Relaxed structures: CaRhSb2

Films of CaRhSb2 were cut with (100) or (101) faces. Each has the bulk's composition, and bare surfaces. Indices refer to the conventional cell of the ordered crystal (P4/nmm). The in-plane lattice was held at the bulk's, and all atoms relaxed.

CaRhSb2 (P4/nmm), relaxed in PBEsol (VASP):
{"group": "P4/nmm", "origin": 2, "cell": {"a": 4.322, "c": 9.874}, "sites": [["Ca", "2c", 0.25, 0.25, 0.7499], ["Rh", "2a", 0.25, 0.75, 0], ["Sb", "2b", 0.25, 0.75, 0.5], ["Sb", "2c", 0.25, 0.25, 0.1498]]}

The (100) surface of CaRhSb2 (P4/nmm), 8.6 Å film, relaxed in r2SCAN (VASP):
16
Lattice="4.3622 0 0 0 10.1764 0 0 0 19.4832" pbc="T T F"
Sb 0 0.949 6.23
Ca 0 7.847 6.391
Sb 2.181 5.203 6.455
Rh 2.181 9.96 6.814
Ca 2.181 2.527 8.237
Sb 0 5.252 8.413
Rh 0 10.042 8.706
Sb 2.181 8.562 8.915
Sb 0 1.614 10.568
Rh 2.181 0.135 10.778
Sb 2.181 4.925 11.071
Ca 0 7.65 11.246
Rh 0 0.216 12.669
Sb 0 4.974 13.028
Ca 2.181 2.329 13.092
Sb 2.181 9.227 13.253

The (100) surface of CaRhSb2 (P4/nmm), 8.6 Å film, relaxed in PBEsol (VASP):
16
Lattice="4.3221 0 0 0 9.8743 0 0 0 19.4832" pbc="T T F"
Sb 0 1.043 6.276
Ca 0 7.669 6.369
Sb 2.161 5.058 6.533
Rh 2.161 9.712 6.828
Ca 2.161 2.448 8.326
Sb 0 5.151 8.493
Rh 0 9.77 8.714
Sb 2.161 8.249 8.882
Sb 0 1.625 10.601
Rh 2.161 0.105 10.769
Sb 2.161 4.723 10.991
Ca 0 7.426 11.158
Rh 0 0.162 12.655
Sb 0 4.816 12.95
Ca 2.161 2.205 13.114
Sb 2.161 8.831 13.207

The (101) surface of CaRhSb2 (P4/nmm), 7.9 Å film, relaxed in r2SCAN (VASP):
16
Lattice="11.0716 0 0 0 4.3622 0 0 0 20.1257" pbc="T T F"
Sb 9.445 0 6.456
Sb 4.517 0 6.998
Rh 10.25 2.181 7.45
Ca 7.194 2.181 7.724
Ca 1.385 0 7.941
Sb 3.957 2.181 8.853
Rh 9.382 0 9.16
Sb 10.658 2.181 9.931
Sb 7.035 0 10.195
Rh 8.311 2.181 10.966
Sb 2.665 0 11.273
Ca 5.237 2.181 12.185
Ca 10.499 0 12.402
Rh 7.443 0 12.676
Sb 2.105 2.181 13.128
Sb 8.248 2.181 13.669

The (101) surface of CaRhSb2 (P4/nmm), 7.9 Å film, relaxed in PBEsol (VASP):
16
Lattice="10.7788 0 0 0 4.3221 0 0 0 20.1257" pbc="T T F"
Sb 9.155 0 6.466
Sb 4.437 0 7.092
Rh 9.987 2.161 7.46
Ca 7.023 2.161 7.776
Ca 1.333 0 7.914
Sb 3.847 2.161 8.95
Rh 9.133 0 9.166
Sb 10.444 2.161 9.936
Sb 6.781 0 10.19
Rh 8.091 2.161 10.96
Sb 2.6 0 11.175
Ca 5.113 2.161 12.212
Ca 10.202 0 12.35
Rh 7.238 0 12.666
Sb 2.009 2.161 13.034
Sb 8.07 2.161 13.66
